Computed properties of Os8Al (I4/mmm)

This crystal was built from Fe8Al (I4/mmm) by replacing Fe by Os.

Method
We optimised the atoms and lattice with plane-wave PBEsol in Quantum ESPRESSO, keeping the symmetry. For comparison we relaxed it with the machine-learned potential PET-OMat-S.

Computing times, on virtual CPUs of a shared Intel Xeon server
Method | k-points | One run
PBEsol (Quantum ESPRESSO) | 12×12×12 | 2.6 min on 16 CPUs
r2SCAN-L (VASP) | 12×12×12 | not given
r2SCAN (VASP) | 12×12×12 | not given
PET-OMat-S | n/a | under 1 s on 1 CPU
One run is the wall time to compute the 9-atom cell from scratch, at fixed geometry with those k-points, plus any analysis of its bands, orbitals and charges, which differs between methods.

A machine-learned potential finds that this structure, once disturbed, distorts and gains at least 461 meV per atom. The density of states is a broadened average over interpolated bands, and can be 20% or more from the value at the Fermi level itself.

Structure
The crystal is tetragonal (I4/mmm). Its primitive cell in POSCAR format:
Os8Al
1.0
0 0 -2.79
4.7768 -4.7768 -1.395
-4.7768 -4.7768 1.395
Al Os
1 8
Direct
0 0 0
0.6556 0 0.3112
0.3444 0 0.6888
0.3444 0.3112 0
0.6556 0.6888 0
0.6657 0.3343 0.6657
0.3343 0.6657 0.3343
0 0.6657 0.6657
0 0.3343 0.3343

Stability
At 0 K, PET-OMat-S finds it unstable, with imaginary vibration at the zone centre (down to 144i cm⁻¹). In PBEsol it is unstable against its elements.

Properties
Method | Formation energy (eV/atom) | Volume per atom (Å³) | Density of states at E_F (states/eV per atom)
PBEsol | 0.529 | 14.15 | 1.12
PET-OMat-S | 0.470 | 14.66 | n/a

It has no band gap in PBEsol, and the states at the Fermi level are mainly Os d.